Relaxed structures: Mg2PdZn

A uniaxial stress strained Mg2PdZn along [110]. Positive strain is tensile. The atoms and the rest of the lattice relaxed, so that the only stress is the imposed one.

Mg2PdZn (P4/mmm), -1% uniaxial strain along [110], relaxed in PBEsol (VASP):
{"group": "Cmmm", "cell": {"a": 4.493, "b": 4.532, "c": 6.375}, "sites": [["Mg", "4l", 0, 0.5, 0.2633], ["Pd", "2d", 0, 0, 0.5], ["Zn", "2a", 0, 0, 0]]}

Mg2PdZn (P4/mmm), -2% uniaxial strain along [110], relaxed in PBEsol (VASP):
{"group": "Cmmm", "cell": {"a": 4.448, "b": 4.519, "c": 6.438}, "sites": [["Mg", "4l", 0, 0.5, 0.2634], ["Pd", "2d", 0, 0, 0.5], ["Zn", "2a", 0, 0, 0]]}

Mg2PdZn (P4/mmm), -3% uniaxial strain along [110], relaxed in PBEsol (VASP):
{"group": "Cmmm", "cell": {"a": 4.402, "b": 4.484, "c": 6.566}, "sites": [["Mg", "4l", 0, 0.5, 0.2637], ["Pd", "2d", 0, 0, 0.5], ["Zn", "2a", 0, 0, 0]]}

Mg2PdZn (P4/mmm), -3% uniaxial strain along [110], other dimensions held, relaxed in PBEsol (VASP):
{"group": "Cmmm", "cell": {"a": 4.402, "b": 4.538, "c": 6.334}, "sites": [["Mg", "4l", 0, 0.5, 0.2621], ["Pd", "2d", 0, 0, 0.5], ["Zn", "2a", 0, 0, 0]]}
